Relaxed structures: Li3Sb

In Li3Sb, a fraction x of the Sb atoms was replaced by Bi. Every composition used one cell of 16 atoms with 4 of these sites, and the atoms and the lattice relaxed.

Li12BiSb3 (Pm-3m), relaxed in PBEsol (VASP):
{"group": "Pm-3m", "cell": {"a": 6.528}, "sites": [["Bi", "1b", 0.5, 0.5, 0.5], ["Li", "1a", 0, 0, 0], ["Li", "3c", 0, 0.5, 0.5], ["Li", "8g", 0.2478, 0.2478, 0.2478], ["Sb", "3d", 0, 0, 0.5]]}

Li6BiSb (P4/mmm), relaxed in PBEsol (VASP):
{"group": "P4/mmm", "cell": {"a": 4.642, "c": 6.573}, "sites": [["Bi", "1b", 0, 0, 0.5], ["Li", "1a", 0, 0, 0], ["Li", "1d", 0.5, 0.5, 0.5], ["Li", "4i", 0, 0.5, 0.2456], ["Sb", "1c", 0.5, 0.5, 0]]}

Li6BiSb (P4/mmm), relaxed in LDA (GPAW):
{"group": "P4/mmm", "cell": {"a": 4.579, "c": 6.483}, "sites": [["Bi", "1b", 0, 0, 0.5], ["Li", "1a", 0, 0, 0], ["Li", "1d", 0.5, 0.5, 0.5], ["Li", "4i", 0, 0.5, 0.2454], ["Sb", "1c", 0.5, 0.5, 0]]}

Li12Bi3Sb (Pm-3m), relaxed in PBEsol (VASP):
{"group": "Pm-3m", "cell": {"a": 6.606}, "sites": [["Bi", "3c", 0, 0.5, 0.5], ["Li", "1b", 0.5, 0.5, 0.5], ["Li", "3d", 0, 0, 0.5], ["Li", "8g", 0.2477, 0.2477, 0.2477], ["Sb", "1a", 0, 0, 0]]}

Li3Bi (Fm-3m), relaxed in LDA (GPAW):
{"group": "Fm-3m", "cell": {"a": 6.558}, "sites": [["Bi", "4b", 0, 0, 0.5], ["Li", "4a", 0, 0, 0], ["Li", "8c", 0.25, 0.25, 0.25]]}
